Relaxed structures: YAuPb

The outermost plane of Au on both faces of a (110) film of YAuPb was replaced by Cd, Ir or Hg. The film has 12 atoms in its cell. They relaxed, at the in-plane lattice that an earlier step gave it.

A (110) film of YAuPb, about 10 Å thick, relaxed in PBEsol (GPAW):
12
Lattice="6.7314 0 0 0 4.7598 0 0 0 20.1397" pbc="T T F"
Pb 3.488 2.38 6.201
Au 1.784 0 6.528
Y 0.053 2.38 6.65
Y 3.274 0 8.885
Pb 6.654 0 8.856
Au 4.941 2.38 8.854
Au 1.575 0 11.285
Pb 3.288 2.38 11.283
Y 6.64 2.38 11.255
Y 3.419 0 13.49
Au 5.15 2.38 13.611
Pb 0.122 0 13.939

A (110) film of YAuPb, about 10 Å thick, with Cd for the outermost Au, relaxed in PBEsol (GPAW):
12
Lattice="6.7314 0 0 0 4.7598 0 0 0 20.7433" pbc="T T F"
Cd 1.823 0 6.313
Pb 3.489 2.38 6.632
Y 6.72 2.38 6.955
Y 3.268 0 9.14
Pb 6.683 0 9.104
Au 4.942 2.38 9.235
Au 1.577 0 11.508
Pb 3.318 2.38 11.639
Y 6.633 2.38 11.603
Y 3.355 0 13.788
Pb 0.123 0 14.111
Cd 5.189 2.38 14.431

A (110) film of YAuPb, about 10 Å thick, with Ir for the outermost Au, relaxed in PBEsol (GPAW):
12
Lattice="6.7314 0 0 0 4.7598 0 0 0 20.7433" pbc="T T F"
Pb 3.248 2.38 6.698
Y 0.136 2.38 6.918
Ir 1.769 0 7.044
Au 5.012 2.38 9.108
Y 3.302 0 9.162
Pb 6.727 0 9.178
Au 1.646 0 11.635
Pb 3.362 2.38 11.565
Y 6.668 2.38 11.581
Ir 5.135 2.38 13.7
Y 3.501 0 13.825
Pb 6.614 0 14.045

A (110) film of YAuPb, about 10 Å thick, with Hg for the outermost Au, relaxed in PBEsol (GPAW):
12
Lattice="6.7314 0 0 0 4.7598 0 0 0 20.7433" pbc="T T F"
Hg 1.769 0 6.356
Pb 3.559 2.38 6.573
Y 0.037 2.38 6.956
Y 3.245 0 9.122
Pb 6.652 0 9.151
Au 4.932 2.38 9.21
Au 1.567 0 11.534
Pb 3.287 2.38 11.593
Y 6.611 2.38 11.621
Y 3.402 0 13.787
Pb 0.193 0 14.17
Hg 5.134 2.38 14.387
